Relaxed structures: Nd2Pt2O7

One point defect at a time was put into Nd2Pt2O7: O vacancy (next to 4 Nd); O interstitial. The perfect cell has 44 atoms. Its lattice was held, and the atoms relaxed.

Nd2Pt2O7 (Fd-3m), spin-polarized, relaxed in PBEsol (our DFT code):
{"group": "Fd-3m", "origin": 2, "cell": {"a": 10.314}, "sites": [["Nd", "16c", 0, 0, 0], ["O", "8a", 0.125, 0.125, 0.125], ["O", "48f", 0.0864, 0.375, 0.875], ["Pt", "16d", 0, 0, 0.5]]}

Nd2Pt2O7 (Fd-3m), spin-polarized, relaxed in r2SCAN (VASP):
{"group": "Fd-3m", "origin": 2, "cell": {"a": 10.398}, "sites": [["Nd", "16c", 0, 0, 0], ["O", "8a", 0.125, 0.125, 0.125], ["O", "48f", 0.0852, 0.375, 0.875], ["Pt", "16d", 0, 0, 0.5]]}

A neutral O vacancy (next to 4 Nd) in Nd2Pt2O7 (Fd-3m), 44-atom cell, spin-polarized, relaxed in PBEsol (our DFT code):
{"group": "P-4m2", "cell": {"a": 7.293, "c": 10.314}, "sites": [["Nd", "4j", 0, 0.2507, 0.8754], ["Nd", "4k", 0.2502, 0.5, 0.6251], ["O", "1c", 0.5, 0.5, 0.5], ["O", "2e", 0, 0, 0.2861], ["O", "2f", 0.5, 0.5, 0.2119], ["O", "2g", 0, 0.5, 0.0384], ["O", "2g", 0, 0.5, 0.4622], ["O", "2g", 0, 0.5, 0.7576], ["O", "4h", 0.2862, 0.2862, 0], ["O", "4i", 0.2119, 0.2119, 0.5], ["O", "8l", 0.211, 0.2867, 0.2486], ["Pt", "4j", 0, 0.2499, 0.3747], ["Pt", "4k", 0.2497, 0.5, 0.1249]]}

A neutral O vacancy (next to 4 Nd) in Nd2Pt2O7 (Fd-3m), 44-atom cell, spin-polarized, relaxed in r2SCAN (VASP):
{"group": "P-4m2", "cell": {"a": 7.352, "c": 10.398}, "sites": [["Nd", "4j", 0, 0.251, 0.8752], ["Nd", "4k", 0.2503, 0.5, 0.6251], ["O", "1c", 0.5, 0.5, 0.5], ["O", "2e", 0, 0, 0.2862], ["O", "2f", 0.5, 0.5, 0.2112], ["O", "2g", 0, 0.5, 0.0388], ["O", "2g", 0, 0.5, 0.4618], ["O", "2g", 0, 0.5, 0.757], ["O", "4h", 0.2864, 0.2864, 0], ["O", "4i", 0.2112, 0.2112, 0.5], ["O", "8l", 0.2105, 0.2872, 0.2486], ["Pt", "4j", 0, 0.2499, 0.3746], ["Pt", "4k", 0.2496, 0.5, 0.1249]]}
